Crystal record: Sn3GeSi2 (Cm)

The starting structure is that of Si (Fd-3m), with 1/2 of the Si replaced by Sn and 1/6 of the Si replaced by Ge in one ordered arrangement.

We optimised the atoms and lattice with plane-wave r2SCAN in our DFT code, keeping the symmetry. For comparison we relaxed it with PBEsol (our DFT code) and the machine-learned potential PET-OMat-S.

Computing times, on virtual CPUs of a shared Intel Xeon server
Method | k-points | One run
r2SCAN (our DFT code) | 8×6×8 | 2.1 min on 2 CPUs
r2SCAN (VASP) | 8×6×8 | not given
PBEsol (our DFT code) | 8×6×8 | 1.8 min on 1 CPU
rMS-RPBEl (VASP) | 8×6×8 | not given
r2SCAN (our DFT code, second run) | 8×6×8 | 5.5 min on 2 CPUs
HSE06 (our DFT code) | 8×6×8 | 1.8 min on 8 CPUs
PET-OMat-S | n/a | under 1 s on 1 CPU
One run is the wall time to compute the 6-atom cell from scratch, at fixed geometry with those k-points, plus any analysis of its bands, orbitals and charges, which differs between methods.

The hardness isn't simulated, but is estimated as 0.151 times the shear modulus, by Teter's empirical rule. In tests on known covalent crystals, that was typically within 20% of the measured hardness, and at times 50% off. It leaves out the hardening of real samples by alloying, dopants and other defects.

The crystal is monoclinic (Cm). Its primitive cell in JSON:
{"lattice_angstrom": [[0.0, -4.2502, 0.0], [2.5984, 0.0, -5.4714], [4.5063, 2.1251, 5.4522]], "species": ["Si", "Si", "Ge", "Sn", "Sn", "Sn"], "fractional": [[0.4901, 0.7523, 0.9802], [0.8361, 0.0642, 0.6723], [0.3438, 0.8573, 0.6875], [0.9878, 0.5012, 0.9756], [0.1746, 0.4381, 0.3492], [0.6676, 0.1369, 0.3353]]}

At 0 K, PBEsol finds no imaginary vibration at the zone centre. In r2SCAN it is unstable against its elements.

Property | Method and value
Formation energy (eV/atom) | r2SCAN gives 0.121, PBEsol gives 0.108, PET-OMat-S gives 0.120
Volume per atom (Å³) | r2SCAN gives 27.50, PBEsol gives 27.24, PET-OMat-S gives 28.35
Bulk modulus (GPa) | PBEsol gives 58, PET-OMat-S gives 49
Vickers hardness estimate (GPa) | PBEsol gives 5.2, PET-OMat-S gives 4.6

It has no band gap in r2SCAN.